Crystal record: NaSr2LaS4 (P2/m)

The starting structure is a calculated one from the Alexandria database (agm004828339).

We optimised the atoms and lattice with plane-wave HSE06 in our DFT code, keeping the symmetry. We then ran the hybrid RS-DDH+SOC (our DFT code) on the result. For comparison we relaxed it with r2SCAN (our DFT code) and the machine-learned potential PET-OMAD-S.

Computing times, on virtual CPUs of a shared AMD EPYC server
Method | k-points | One run
HSE06 (our DFT code) | 4×6×4 | 72 s on 2 CPUs
r2SCAN (our DFT code) | 4×6×4 | 47 s on 1 CPU
MS0 (VASP) | 4×6×4 | not given
mBJ (VASP) | 4×6×4 | not given
RS-DDH+SOC (our DFT code) | 2×3×2 | 96 s on 2 CPUs
PET-OMAD-S | n/a | under 1 s on 1 CPU
One run is the wall time to compute the 8-atom cell from scratch, at fixed geometry with those k-points, plus any analysis of its bands, orbitals and charges, which differs between methods. One run of RS-DDH+SOC (our DFT code) leaves out the run for its permittivity.

The formation energy's elemental references include the S8 molecule. RS-DDH is a range-separated dielectric-dependent hybrid on PBE, with a quarter of exact exchange within the Thomas-Fermi range and a share 1/ε∞ beyond it. By the cell's electronic permittivity in r2SCAN, 1/ε∞ is 21.7%.

Property | Method and value
Band gap (eV) | HSE06 gives 2.64, r2SCAN gives 2.14, RS-DDH+SOC gives 3.13
Formation energy (eV/atom) | HSE06 gives −2.164, r2SCAN gives −2.294, PET-OMAD-S gives −1.961
Volume per atom (Å³) | HSE06 gives 26.34, r2SCAN gives 26.44, PET-OMAD-S gives 25.71
Bulk modulus (GPa) | PET-OMAD-S gives 52
Harmonic-mean electron mass (m_e) | r2SCAN gives 0.521
Harmonic-mean hole mass (m_e) | r2SCAN gives 0.92
Shear modulus (GPa) | PET-OMAD-S gives 25
Debye temperature from elasticity (K) | PET-OMAD-S gives 293

In HSE06 the gap is direct. mBJ in the program VASP disagrees on the harmonic-mean electron mass, giving 0.968 m_e.

At 0 K, HSE06 finds no imaginary vibration at the zone centre.

The crystal is monoclinic (P2/m). Its primitive cell in fractional coordinates:
a, b, c = 7.224, 4.242, 7.26 Å; α, β, γ = 90°, 108.69°, 90°
Na 0 0 0
S 0.2575 0 0.7603
S 0.7425 0 0.2397
S 0.2597 0.5 0.2475
S 0.7403 0.5 0.7525
Sr 0 0.5 0.5
Sr 0.5 0 0.5
La 0.5 0.5 0

Na has 6 S at 2.93 to 3.01 Å; Sr has 6 S at 2.96 to 3.05 Å; La has 6 S at 2.87 to 2.94 Å.